Relaxed structures: Mg4AgIn5

One point defect at a time was put into Mg4AgIn5: Mg vacancy (site 1 of 2); Mg-on-In antisite (site 1 of 3); In vacancy (site 3 of 3). The perfect cell has 40 atoms. Its lattice was held, and the atoms relaxed.

Mg4AgIn5 (P4/mmm), relaxed in PBEsol:
{"group": "P4/mmm", "cell": {"a": 3.202, "c": 21.322}, "sites": [["Ag", "1a", 0, 0, 0], ["In", "1d", 0.5, 0.5, 0.5], ["In", "2h", 0.5, 0.5, 0.091], ["In", "2h", 0.5, 0.5, 0.2962], ["Mg", "2g", 0, 0, 0.1943], ["Mg", "2g", 0, 0, 0.3981]]}

A neutral Mg vacancy (site 1 of 2) in Mg4AgIn5 (P4/mmm), 40-atom cell, relaxed in r2SCAN:
{"group": "I4mm", "cell": {"a": 6.413, "c": 43.116}, "sites": [["Ag", "2a", 0, 0, 0.0004], ["Ag", "2a", 0, 0, 0.5015], ["Ag", "4b", 0, 0.5, 0.4999], ["In", "8c", 0.2462, 0.2462, 0.1479], ["In", "8c", 0.2464, 0.2464, 0.0471], ["In", "8c", 0.2493, 0.2493, 0.4539], ["In", "8c", 0.2497, 0.2497, 0.7498], ["In", "8c", 0.2499, 0.2499, 0.8515], ["Mg", "2a", 0, 0, 0.1994], ["Mg", "2a", 0, 0, 0.3006], ["Mg", "2a", 0, 0, 0.4022], ["Mg", "2a", 0, 0, 0.5977], ["Mg", "2a", 0, 0, 0.6982], ["Mg", "2a", 0, 0, 0.8007], ["Mg", "2a", 0, 0, 0.9026], ["Mg", "4b", 0, 0.5, 0.0977], ["Mg", "4b", 0, 0.5, 0.1989], ["Mg", "4b", 0, 0.5, 0.3007], ["Mg", "4b", 0, 0.5, 0.4025]]}

A neutral Mg vacancy (site 1 of 2) in Mg4AgIn5 (P4/mmm), 40-atom cell, relaxed in PBEsol:
{"group": "I4mm", "cell": {"a": 6.404, "c": 42.645}, "sites": [["Ag", "2a", 0, 0, 0.0005], ["Ag", "2a", 0, 0, 0.5016], ["Ag", "4b", 0, 0.5, 0.0002], ["In", "8c", 0.2454, 0.2454, 0.1471], ["In", "8c", 0.2463, 0.2463, 0.0465], ["In", "8c", 0.2493, 0.2493, 0.7496], ["In", "8c", 0.2494, 0.2494, 0.455], ["In", "8c", 0.2499, 0.2499, 0.852], ["Mg", "2a", 0, 0, 0.1991], ["Mg", "2a", 0, 0, 0.3007], ["Mg", "2a", 0, 0, 0.403], ["Mg", "2a", 0, 0, 0.597], ["Mg", "2a", 0, 0, 0.6975], ["Mg", "2a", 0, 0, 0.8009], ["Mg", "2a", 0, 0, 0.9033], ["Mg", "4b", 0, 0.5, 0.0969], ["Mg", "4b", 0, 0.5, 0.1984], ["Mg", "4b", 0, 0.5, 0.3008], ["Mg", "4b", 0, 0.5, 0.4033]]}

A neutral Mg-on-In antisite (site 1 of 3) in Mg4AgIn5 (P4/mmm), 40-atom cell, relaxed in r2SCAN:
{"group": "I4/mmm", "cell": {"a": 6.413, "c": 43.116}, "sites": [["Ag", "8f", 0.25, 0.25, 0.25], ["In", "2a", 0, 0, 0], ["In", "4c", 0, 0.5, 0], ["In", "4e", 0, 0, 0.1016], ["In", "4e", 0, 0, 0.2035], ["In", "4e", 0, 0, 0.2967], ["In", "4e", 0, 0, 0.3983], ["In", "8g", 0, 0.5, 0.1019], ["In", "8g", 0, 0.5, 0.2035], ["Mg", "2b", 0, 0, 0.5], ["Mg", "16m", 0.2497, 0.2497, 0.1524], ["Mg", "16m", 0.25, 0.25, 0.051]]}

A neutral Mg-on-In antisite (site 1 of 3) in Mg4AgIn5 (P4/mmm), 40-atom cell, relaxed in PBEsol:
{"group": "I4/mmm", "cell": {"a": 6.404, "c": 42.645}, "sites": [["Ag", "8f", 0.25, 0.25, 0.25], ["In", "2a", 0, 0, 0], ["In", "4c", 0, 0.5, 0], ["In", "4e", 0, 0, 0.1021], ["In", "4e", 0, 0, 0.2045], ["In", "4e", 0, 0, 0.2956], ["In", "4e", 0, 0, 0.3978], ["In", "8g", 0, 0.5, 0.1023], ["In", "8g", 0, 0.5, 0.2045], ["Mg", "2b", 0, 0, 0.5], ["Mg", "16m", 0.2497, 0.2497, 0.1531], ["Mg", "16m", 0.2499, 0.2499, 0.0512]]}

A neutral In vacancy (site 3 of 3) in Mg4AgIn5 (P4/mmm), 40-atom cell, relaxed in r2SCAN:
{"group": "I4mm", "cell": {"a": 6.413, "c": 43.116}, "sites": [["Ag", "8c", 0.2492, 0.2492, 0.7508], ["In", "2a", 0, 0, 0.1014], ["In", "2a", 0, 0, 0.2041], ["In", "2a", 0, 0, 0.2977], ["In", "2a", 0, 0, 0.4983], ["In", "2a", 0, 0, 0.6009], ["In", "2a", 0, 0, 0.7037], ["In", "2a", 0, 0, 0.7984], ["In", "2a", 0, 0, 0.8986], ["In", "2a", 0, 0, 0.9986], ["In", "4b", 0, 0.5, 0.101], ["In", "4b", 0, 0.5, 0.2039], ["In", "4b", 0, 0.5, 0.2973], ["In", "4b", 0, 0.5, 0.3984], ["In", "4b", 0, 0.5, 0.4993], ["Mg", "8c", 0.2475, 0.2475, 0.3495], ["Mg", "8c", 0.2477, 0.2477, 0.4475], ["Mg", "8c", 0.2495, 0.2495, 0.0501], ["Mg", "8c", 0.2499, 0.2499, 0.6523]]}

A neutral In vacancy (site 3 of 3) in Mg4AgIn5 (P4/mmm), 40-atom cell, relaxed in PBEsol:
{"group": "I4mm", "cell": {"a": 6.404, "c": 42.645}, "sites": [["Ag", "8c", 0.2484, 0.2484, 0.7508], ["In", "2a", 0, 0, 0.1019], ["In", "2a", 0, 0, 0.2052], ["In", "2a", 0, 0, 0.2964], ["In", "2a", 0, 0, 0.4985], ["In", "2a", 0, 0, 0.6015], ["In", "2a", 0, 0, 0.7047], ["In", "2a", 0, 0, 0.7976], ["In", "2a", 0, 0, 0.8981], ["In", "2a", 0, 0, 0.9983], ["In", "4b", 0, 0.5, 0.1015], ["In", "4b", 0, 0.5, 0.2049], ["In", "4b", 0, 0.5, 0.2964], ["In", "4b", 0, 0.5, 0.3979], ["In", "4b", 0, 0.5, 0.4992], ["Mg", "8c", 0.2463, 0.2463, 0.3489], ["Mg", "8c", 0.2467, 0.2467, 0.4471], ["Mg", "8c", 0.2493, 0.2493, 0.0503], ["Mg", "8c", 0.2498, 0.2498, 0.153]]}
